Crystal record: KMnBiCl6 (P312)

This crystal was built from CsMnBiCl6 (P312) by replacing Cs by K.

PBEsol: plane-wave DFT (VASP), gave the structure
HSE06: hybrid DFT (VASP), at the PBEsol geometry
PET-OMat-S: machine-learned potential, relaxed for itself

Computing times, on virtual CPUs of a shared AMD EPYC server
Method | k-points | One run
PBEsol (VASP) | 5×5×4 | not given
r2SCAN (VASP) | 5×5×4 | not given
TASK (VASP) | 5×5×4 | not given
r2SCAN0 (VASP) | 3×3×2 | not given
HSE06 (VASP) | 3×3×2 | not given
PET-OMat-S | n/a | under 1 s on 1 CPU
PBEsol+DMFT (w2dynamics) | 6×6×6 | 13 min on 8 CPUs
One run is the wall time to compute the 9-atom cell from scratch, at fixed geometry with those k-points, plus any analysis of its bands, orbitals and charges, which differs between methods. DMFT's k-points and times are for primitive cells, which can have fewer atoms, and one run covers its bands and all the iterations of its loop.

Spin-orbit coupling is left out of the properties listed below, though the crystal holds Bi. The formation energy's elemental references include antiferromagnetic fcc Mn. The spins were started parallel, and another order may lie lower.

The crystal is trigonal (P312). Its primitive cell in extended XYZ format, in Å:
9
Lattice="6.7888 0 0 -3.3944 5.8793 0 0 0 6.7319" pbc="T T T"
Cl 2.509 0.134 1.892
Cl 5.418 2.106 1.892
Cl 2.256 3.639 1.892
Cl 4.533 3.639 4.84
Cl 4.28 0.134 4.84
Cl 1.371 2.106 4.84
Mn 3.394 1.96 3.366
K 0 0 0
Bi 0 3.92 3.366

Method | Band gap (eV) | Formation energy (eV/atom) | Spin moment per atom (μB) | Volume per atom (Å³)
PBEsol | 2.38 | −1.282 | 0.56 | 29.85
HSE06 | 4.58 | n/a | 0.56 | n/a
PET-OMat-S | n/a | −1.467 | n/a | 31.80

In PBEsol the valence edge is mainly Mn d and Cl p; the conduction edge is mainly Mn d. Dynamical mean-field theory (PBEsol+DMFT in w2dynamics; U = 6.8 eV and J = 0.76 eV on Mn d; a static U of 4 eV on Cl p) describes the paramagnet at 600 K. Such results depend on U and J, and a gap is typically 0.6 eV off. The paramagnet is an insulator, whose states are 47% Mn d just below the gap and 0% just above. It has a gap of about 3.9 eV and unscreened d moments of up to 4.9 μB.

At 0 K, PBEsol finds no imaginary vibration at the zone centre.